Relaxed structures: K2NaCdF6

One point defect at a time was put into K2NaCdF6: F vacancy (2-fold site); F vacancy (4-fold site); H interstitial. The perfect cell has 30 atoms. Its lattice was held, and the atoms relaxed.

K2NaCdF6 (I4/m), relaxed in r2SCAN+SOC:
{"group": "I4/m", "cell": {"a": 5.983, "c": 8.731}, "sites": [["Cd", "2b", 0, 0, 0.5], ["F", "4e", 0, 0, 0.2553], ["F", "8h", 0.1874, 0.2998, 0.5], ["K", "4d", 0, 0.5, 0.25], ["Na", "2a", 0, 0, 0]]}

A neutral F vacancy (2-fold site) in K2NaCdF6 (I4/m), 30-atom cell, relaxed in r2SCAN:
29
Lattice="0 5.984 0 5.984 0 0 2.992 2.992 -13.0971" pbc="T T T"
Cd 5.984 5.984 -13.038
F 7.212 4.211 -12.948
F 4.211 4.756 -12.948
F 7.757 7.212 -12.948
F 4.756 7.757 -12.948
K 5.984 2.992 -10.94
K 2.992 5.984 -10.94
F 5.984 5.984 -10.936
F 4.707 4.167 -8.954
F 7.802 4.707 -8.954
F 4.167 7.261 -8.954
F 7.261 7.802 -8.954
Na 5.984 5.984 -8.753
Cd 2.992 2.992 -8.641
F 5.984 5.984 -6.556
F 2.992 2.992 -6.505
K 5.984 2.992 -6.535
K 2.992 5.984 -6.535
F 1.824 1.084 -4.353
F 4.9 1.824 -4.353
F 1.084 4.16 -4.353
F 4.16 4.9 -4.353
Cd 5.984 5.984 -4.388
Na 2.992 2.992 -4.317
F 5.984 5.984 -2.244
F 2.992 2.992 -2.064
K 5.984 2.992 -2.123
K 2.992 5.984 -2.123
Na 5.984 5.984 -0.135

A neutral F vacancy (2-fold site) in K2NaCdF6 (I4/m), 30-atom cell, relaxed in PBEsol:
29
Lattice="0 6.0039 0 6.0039 0 0 3.0019 3.0019 -13.1282" pbc="T T T"
Cd 6.004 6.004 -13.067
F 7.205 4.207 -12.984
F 4.207 4.802 -12.984
F 7.8 7.205 -12.984
F 4.802 7.8 -12.984
K 6.004 3.002 -10.972
K 3.002 6.004 -10.972
F 6.004 6.004 -10.967
F 4.736 4.144 -8.981
F 7.864 4.736 -8.981
F 4.144 7.272 -8.981
F 7.272 7.864 -8.981
Na 6.004 6.004 -8.772
Cd 3.002 3.002 -8.657
F 6.004 6.004 -6.562
F 3.002 3.002 -6.523
K 6.004 3.002 -6.526
K 3.002 6.004 -6.526
F 1.838 1.065 -4.362
F 4.939 1.838 -4.362
F 1.065 4.166 -4.362
F 4.166 4.939 -4.362
Cd 6.004 6.004 -4.396
Na 3.002 3.002 -4.325
F 6.004 6.004 -2.256
F 3.002 3.002 -2.058
K 6.004 3.002 -2.135
K 3.002 6.004 -2.135
Na 6.004 6.004 -0.138

A neutral F vacancy (2-fold site) in K2NaCdF6 (I4/m), 30-atom cell, relaxed in r2SCAN+SOC:
29
Lattice="0 5.9829 0 5.9829 0 0 2.9914 2.9914 -13.0971" pbc="T T T"
Cd 5.983 5.983 -13.038
F 7.211 4.21 -12.948
F 4.21 4.755 -12.948
F 7.756 7.211 -12.948
F 4.755 7.756 -12.948
K 5.983 2.991 -10.939
K 2.991 5.983 -10.939
F 5.983 5.983 -10.937
F 4.702 4.169 -8.956
F 7.797 4.702 -8.956
F 4.169 7.263 -8.956
F 7.263 7.797 -8.956
Na 5.983 5.983 -8.753
Cd 2.991 2.991 -8.641
F 5.983 5.983 -6.556
F 2.991 2.991 -6.505
K 5.983 2.991 -6.533
K 2.991 5.983 -6.533
F 1.823 1.084 -4.353
F 4.899 1.823 -4.353
F 1.084 4.16 -4.353
F 4.16 4.899 -4.353
Cd 5.983 5.983 -4.388
Na 2.991 2.991 -4.316
F 5.983 5.983 -2.243
F 2.991 2.991 -2.063
K 5.983 2.991 -2.123
K 2.991 5.983 -2.123
Na 5.983 5.983 -0.135

A neutral F vacancy (4-fold site) in K2NaCdF6 (I4/m), 30-atom cell, relaxed in r2SCAN:
29
Lattice="0 5.984 0 5.984 0 0 2.992 2.992 -13.0971" pbc="T T T"
F 5.704 5.802 -11.013
F 3.148 3.244 -10.934
K 5.881 3.031 -10.821
K 2.99 6.033 -10.72
F 7.274 7.786 -8.952
F 4.203 7.282 -8.755
Cd 3.003 3.038 -8.749
F 7.813 4.795 -8.691
Na 5.985 6.003 -8.739
F 4.769 4.185 -8.59
F 2.898 2.964 -6.59
K 6.076 2.983 -6.558
K 3.084 5.975 -6.539
F 5.89 5.956 -6.507
F 1.777 1.193 -4.507
F 4.821 1.803 -4.406
Na 2.993 3.011 -4.358
F 1.211 4.29 -4.342
Cd 5.995 6.03 -4.349
F 4.282 4.794 -4.146
K 5.982 3.041 -2.377
K 2.889 6.023 -2.276
F 6.14 6.236 -2.163
F 2.712 2.81 -2.084
F 3.926 1.038 0
Cd 3.099 3.008 0
F 5.112 3.791 0
F 1.946 4.795 0
Na 5.87 5.82 0

A neutral F vacancy (4-fold site) in K2NaCdF6 (I4/m), 30-atom cell, relaxed in PBEsol:
29
Lattice="0 6.0039 0 6.0039 0 0 3.0019 3.0019 -13.1282" pbc="T T T"
F 5.694 5.795 -11.058
F 3.186 3.28 -10.958
K 5.878 3.065 -10.855
K 3.014 6.04 -10.751
F 7.284 7.845 -9.015
Cd 3.011 3.051 -8.778
Na 6.007 6.025 -8.759
F 4.186 7.293 -8.789
F 7.875 4.836 -8.714
F 4.797 4.168 -8.584
F 2.865 2.958 -6.622
K 6.116 2.996 -6.563
K 3.114 5.998 -6.565
F 5.867 5.96 -6.506
F 1.795 1.166 -4.544
F 4.873 1.834 -4.414
Na 3.005 3.023 -4.369
Cd 6.013 6.053 -4.351
F 1.184 4.291 -4.34
F 4.282 4.843 -4.113
K 6.016 3.038 -2.377
K 2.876 6.067 -2.273
F 6.188 6.282 -2.17
F 2.692 2.793 -2.071
F 3.93 1.042 0
Cd 3.126 3.017 0
F 5.147 3.78 0
F 1.988 4.808 0
Na 5.889 5.828 0

A neutral F vacancy (4-fold site) in K2NaCdF6 (I4/m), 30-atom cell, relaxed in r2SCAN+SOC:
29
Lattice="0 5.9829 0 5.9829 0 0 2.9914 2.9914 -13.0971" pbc="T T T"
F 5.705 5.801 -11.012
F 3.146 3.245 -10.935
K 5.879 3.028 -10.821
K 2.988 6.032 -10.72
F 7.274 7.784 -8.951
F 4.205 7.282 -8.758
Cd 3.003 3.038 -8.749
F 7.812 4.794 -8.689
Na 5.985 6.002 -8.738
F 4.768 4.185 -8.591
F 2.9 2.963 -6.59
K 6.076 2.984 -6.558
K 3.084 5.976 -6.539
F 5.891 5.955 -6.507
F 1.777 1.194 -4.506
F 4.821 1.802 -4.408
Na 2.994 3.011 -4.359
F 1.213 4.291 -4.339
Cd 5.994 6.029 -4.348
F 4.283 4.793 -4.146
K 5.98 3.041 -2.377
K 2.887 6.019 -2.276
F 6.137 6.236 -2.163
F 2.714 2.81 -2.085
F 3.921 1.035 0
Cd 3.096 3.005 0
F 5.108 3.789 0
F 1.941 4.79 0
Na 5.867 5.818 0

A neutral H interstitial in K2NaCdF6 (I4/m), 30-atom cell, relaxed in r2SCAN:
{"group": "P-1", "cell": {"a": 5.984, "b": 5.984, "c": 13.764, "alpha": 102.56, "beta": 102.56, "gamma": 90.0}, "sites": [["Cd", "1a", 0, 0, 0], ["Cd", "2i", 0.328, 0.3343, 0.6649], ["F", "2i", 0.0849, 0.5796, 0.6996], ["F", "2i", 0.0989, 0.0654, 0.6613], ["F", "2i", 0.1171, 0.0546, 0.161], ["F", "2i", 0.1625, 0.3162, 0.0012], ["F", "2i", 0.202, 0.2948, 0.503], ["F", "2i", 0.3629, 0.858, 0.9862], ["F", "2i", 0.4213, 0.9139, 0.357], ["F", "2i", 0.4445, 0.404, 0.3404], ["F", "2i", 0.452, 0.3745, 0.8295], ["H", "1d", 0.5, 0, 0], ["K", "2i", 0.0981, 0.6005, 0.1756], ["K", "2i", 0.252, 0.7524, 0.4983], ["K", "2i", 0.4127, 0.9095, 0.7994], ["Na", "1e", 0.5, 0.5, 0], ["Na", "2i", 0.1663, 0.1719, 0.3355]]}

A neutral H interstitial in K2NaCdF6 (I4/m), 30-atom cell, relaxed in PBEsol:
{"group": "P-1", "cell": {"a": 6.004, "b": 6.004, "c": 13.798, "alpha": 102.57, "beta": 102.57, "gamma": 90.0}, "sites": [["Cd", "1a", 0, 0, 0], ["Cd", "2i", 0.3368, 0.3304, 0.6651], ["F", "2i", 0.0385, 0.1094, 0.1598], ["F", "2i", 0.0542, 0.5441, 0.6428], ["F", "2i", 0.1152, 0.0528, 0.6589], ["F", "2i", 0.1574, 0.3143, 0.9985], ["F", "2i", 0.3062, 0.2049, 0.5043], ["F", "2i", 0.374, 0.4596, 0.8286], ["F", "2i", 0.3781, 0.8692, 0.2973], ["F", "2i", 0.3783, 0.8736, 0.0163], ["F", "2i", 0.4514, 0.3951, 0.341], ["H", "1d", 0.5, 0, 0], ["K", "2i", 0.0728, 0.5703, 0.174], ["K", "2i", 0.249, 0.7476, 0.4993], ["K", "2i", 0.3875, 0.8898, 0.7988], ["Na", "1e", 0.5, 0.5, 0], ["Na", "2i", 0.1702, 0.163, 0.336]]}

A neutral H interstitial in K2NaCdF6 (I4/m), 30-atom cell, relaxed in r2SCAN+SOC:
{"group": "P-1", "cell": {"a": 5.983, "b": 5.983, "c": 13.763, "alpha": 102.55, "beta": 102.55, "gamma": 90.0}, "sites": [["Cd", "1a", 0, 0, 0], ["Cd", "2i", 0.328, 0.3342, 0.6649], ["F", "2i", 0.0857, 0.5805, 0.6993], ["F", "2i", 0.0975, 0.0672, 0.6619], ["F", "2i", 0.117, 0.0548, 0.161], ["F", "2i", 0.1623, 0.3162, 0.0012], ["F", "2i", 0.2021, 0.2947, 0.503], ["F", "2i", 0.363, 0.858, 0.9863], ["F", "2i", 0.423, 0.9156, 0.3573], ["F", "2i", 0.4429, 0.4056, 0.3403], ["F", "2i", 0.4522, 0.3746, 0.8295], ["H", "1d", 0.5, 0, 0], ["K", "2i", 0.0977, 0.6002, 0.1758], ["K", "2i", 0.252, 0.7521, 0.4981], ["K", "2i", 0.413, 0.9095, 0.7993], ["Na", "1e", 0.5, 0.5, 0], ["Na", "2i", 0.1664, 0.1719, 0.3356]]}
